Orthorhombic LaCe5IrSe2 from first principles

LaCe5IrSe2 was modelled from La6IrTe2 (P-62m) by replacing 83.3% of the La by Lu in an ordered pattern, then replacing Te by Se, then replacing Lu by Ce.

The DFT code relaxed the cell in PBEsol, with the DFT code's soft PAW datasets, plane waves to 420 eV, Gaussian smearing of 0.1 eV. That geometry also served for the hybrid HSE06. A copy was also relaxed with the machine-learned potential MACE-MPA-0 and r2SCAN.

Computing times, on virtual CPUs of a shared AMD EPYC server
Method | k-points | One run
PBEsol | 4×4×8 | 70 s on 2 CPUs
r2SCAN | 4×4×8 | 3 min on 1 CPU
HSE06 | 4×4×8 | 12 min on 6 CPUs
MACE-MPA-0 | n/a | under 1 s on 1 CPU
One run is the wall time to compute the 9-atom cell from scratch, at fixed geometry with those k-points, plus any analysis of its bands, orbitals and charges, which differs between methods.

PBEsol: Without U the 4f levels lie too near the Fermi level. HSE06: An open 4f shell can settle in one of several states, which need not be the lowest. r2SCAN: Without U the 4f levels lie too near the Fermi level. HSE06 tends to make a metal's bands too wide and its moments too large, so a GGA is often nearer to measurement. The density of states is a broadened average over interpolated bands, and can be 20% or more from the value at the Fermi level itself.

The crystal is orthorhombic, Amm2 (No. 38), with a = 3.676 Å, b = 14.166 Å, c = 8.197 Å. Its sites are Se 4e (1/2, 0.3332, 0.003); Ce 4d (0, 0.2153, 0.216), 2a (0, 0, 0.582), 4e (1/2, 0.3697, 0.370); La 2b (1/2, 0, 0.259); Ir 2a (0, 0, 0.979).

At 0 K, MACE-MPA-0 finds it unstable, with imaginary vibration in a supercell of 18 atoms (down to 29i cm⁻¹).

Property | PBEsol | HSE06 | MACE-MPA-0 | r2SCAN
Formation energy (eV/atom) | −0.897 | n/a | −0.888 | −0.997
Volume per atom (Å³) | 23.71 | n/a | 25.54 | 24.97
Bulk modulus (GPa) | n/a | n/a | 50 | n/a
Density of states at E_F (states/eV per atom) | 2.79 | 0.77 | n/a | 2.30

It has no band gap in PBEsol, and the states at the Fermi level are mainly Ce f. It has none in HSE06 either.